Crystal record: Sb2Al3PAs4 (Imm2)

This crystal was built from In2Al3PAs4 (Imm2; itself made from AlAs by substitution) by replacing In by Sb.

How was it computed?
r2SCAN: meta-GGA DFT (VASP), gave the structure
PBEsol: plane-wave DFT (VASP), relaxed for itself
MACE-MPA-0: machine-learned potential, relaxed for itself
HLE17: meta-GGA DFT (VASP), at the r2SCAN geometry

Computing times, on virtual CPUs of a shared AMD EPYC server
Method | k-points | One run
r2SCAN (VASP) | 7×7×7 | 5.6 min on 1 CPU
PBEsol (VASP) | 7×7×7 | 3 min on 1 CPU
LAK (VASP) | 7×7×7 | 9.8 min on 1 CPU
HLE17 (VASP) | 7×7×7 | 8 min on 1 CPU
HSE03 (VASP) | 4×4×4 | 9.3 min on 16 CPUs
HSE06 (VASP) | 4×4×4 | 9.5 min on 16 CPUs
MACE-MPA-0 | n/a | under 1 s on 1 CPU
One run is the wall time to compute the 10-atom cell from scratch, at fixed geometry with those k-points, plus any analysis of its bands, orbitals and charges, which differs between methods.

A machine-learned potential finds that this structure, once disturbed, distorts and gains at least 110 meV per atom. The formation energy's elemental references include orthorhombic P. HLE17 is the meta-GGA TPSS with its exchange raised by a quarter and its correlation halved, for band gaps. The density of states is a broadened average over interpolated bands, and can be 20% or more from the value at the Fermi level itself.

What does the calculation predict?
Formation energy (eV/atom): r2SCAN gives −0.108, PBEsol gives −0.007, MACE-MPA-0 gives −0.128
Volume per atom (Å³): r2SCAN gives 26.27, PBEsol gives 26.04, MACE-MPA-0 gives 26.20
Density of states at E_F (states/eV per atom): r2SCAN gives 0.34, PBEsol gives 0.37, HLE17 gives 0.25

It has no band gap in r2SCAN.

What is known of its stability?
At 0 K, MACE-MPA-0 finds it unstable, with imaginary vibration at the zone centre (down to 47i cm⁻¹).

Where are the atoms?
data_Sb2Al3PAs4
_symmetry_space_group_name_H-M 'Imm2'
_symmetry_Int_Tables_number 44
_cell_length_a 4.061
_cell_length_b 4.127
_cell_length_c 31.343
_cell_angle_alpha 90
_cell_angle_beta 90
_cell_angle_gamma 90
loop_
_atom_site_label
_atom_site_fract_x
_atom_site_fract_y
_atom_site_fract_z
Al1 0 0 0.0048
Al2 0 0 0.5934
Al3 0 0 0.8032
P1 0 0.5 0.343
As1 0.5 0 0.0495
As2 0 0.5 0.1377
As3 0.5 0 0.26
As4 0.5 0 0.4613
Sb1 0 0 0.1979
Sb2 0 0 0.3992